La2CrAlO6 (P4/mmm)

This crystal was built from Ac2CrAlO6 (P4/mmm) by replacing Ac by La.

The geometry is from HSE06 (our DFT code, 590 eV cutoff) under symmetry constraints. Values from r2SCAN (our DFT code) follow a separate relaxation.

Computing times, on virtual CPUs of a shared AMD EPYC server
Method | k-points | One run
HSE06 (our DFT code) | 5×5×7 | 1.8 min on 6 CPUs
r2SCAN (our DFT code) | 5×5×7 | 59 s on 1 CPU
r2SCAN+rVV10 (our DFT code) | 5×5×7 | 32 s on 1 CPU
mTASK (VASP) | 5×5×7 | not given
M05-2X (VASP) | 3×3×4 | not given
HSE06+BSE (VASP) | 5×5×7 | not given
PBEsol+DMFT (w2dynamics) | 10×8×8 | not given
One run is the wall time to compute the 10-atom cell from scratch, at fixed geometry with those k-points, plus any analysis of its bands, orbitals and charges, which differs between methods. The time of a method with +BSE in its name includes its semilocal bands and screening, but not the run whose gap it borrows. DMFT's k-points and times are for primitive cells, which can have fewer atoms, and one run covers its bands and all the iterations of its loop.

A machine-learned potential finds that this structure, once disturbed, distorts and gains at least 33 meV per atom. Bulk La2CrAlO6 was computed with parallel spins. At its relaxed geometry under PBEsol, the lower of two antiparallel starts ends about 130 meV per magnetic atom lower, so the moment, gap and stability given are not the ground state's.

The crystal is tetragonal (P4/mmm). Its primitive cell in JSON:
{"lattice_angstrom": [[5.3944, 0.0, 0.0], [0.0, 5.3944, 0.0], [0.0, 0.0, 3.8348]], "species": ["O", "O", "O", "O", "O", "O", "Al", "Cr", "La", "La"], "fractional": [[0.0, 0.0, 0.5], [0.5, 0.5, 0.5], [0.2451, 0.2451, 0.0], [0.7549, 0.7549, 0.0], [0.7549, 0.2451, 0.0], [0.2451, 0.7549, 0.0], [0.0, 0.0, 0.0], [0.5, 0.5, 0.0], [0.0, 0.5, 0.5], [0.5, 0.0, 0.5]]}

Band gap (eV): HSE06 gives 3.34, r2SCAN gives 1.87
Formation energy (eV/atom): HSE06 gives −3.216, r2SCAN gives −3.375
Spin moment per atom (μB): HSE06 gives 0.30, r2SCAN gives 0.30
Volume per atom (Å³): HSE06 gives 11.16, r2SCAN gives 11.25

M05-2X typically makes a semiconductor's gap 2.1 eV too wide. The hybrid M05-2X in the program VASP disagrees on the band gap, giving 7.58 eV. AM05 in the program VASP disagrees on the band gap, giving 0.56 eV. Dynamical mean-field theory (PBEsol+DMFT in w2dynamics; U = 5.7 eV and J = 0.7 eV on Cr d; a static U of 8 eV on O p; no 4f states) describes the paramagnet at 600 K. Such results depend on U and J, and a gap is typically 0.6 eV off. The paramagnet is an insulator, whose states are 76% Cr d just below the gap and 59% just above. It has a gap of about 2.2 eV and unscreened d moments of up to 2.8 μB.

A sample of this composition has been made, with a cell that fits R-3c (Silva et al., 2015).

At 0 K, PBEsol in our DFT code finds it unstable in this magnetic order.